Relaxed structures: Pb3HgSeTe3

In Pb3HgSeTe3, a fraction x of the Hg atoms was replaced by Cd. Every composition used one cell of 16 atoms with 2 of these sites, and the atoms and the lattice relaxed.

Pb3HgSeTe3 (Amm2), relaxed in PBE (CP2K):
{"group": "Amm2", "cell": {"a": 4.614, "b": 12.361, "c": 9.737}, "sites": [["Hg", "2b", 0.5, 0, 0.3221], ["Pb", "2b", 0.5, 0, 0.7666], ["Pb", "4d", 0, 0.2365, 0.0005], ["Se", "2a", 0, 0, 0.9544], ["Te", "2a", 0, 0, 0.5067], ["Te", "4e", 0.5, 0.227, 0.2246]]}

Pb6CdHgSe2Te6 (Imm2), relaxed in PBE (CP2K):
{"group": "Imm2", "cell": {"a": 9.213, "b": 12.389, "c": 9.682}, "sites": [["Cd", "2b", 0, 0.5, 0.4341], ["Hg", "2a", 0, 0, 0.9271], ["Pb", "2a", 0, 0, 0.482], ["Pb", "2b", 0, 0.5, 0.9816], ["Pb", "8e", 0.2498, 0.2371, 0.2503], ["Se", "4c", 0.2496, 0, 0.292], ["Te", "4c", 0.2455, 0.5, 0.2467], ["Te", "4d", 0, 0.2277, 0.024], ["Te", "4d", 0, 0.2729, 0.5245]]}

Pb3CdSeTe3 (Amm2), relaxed in PBE (CP2K):
{"group": "Amm2", "cell": {"a": 4.6, "b": 12.418, "c": 9.617}, "sites": [["Cd", "2b", 0.5, 0, 0.316], ["Pb", "2b", 0.5, 0, 0.7701], ["Pb", "4d", 0, 0.2378, 0.9988], ["Se", "2a", 0, 0, 0.9622], ["Te", "2a", 0, 0, 0.4999], ["Te", "4e", 0.5, 0.2278, 0.2271]]}
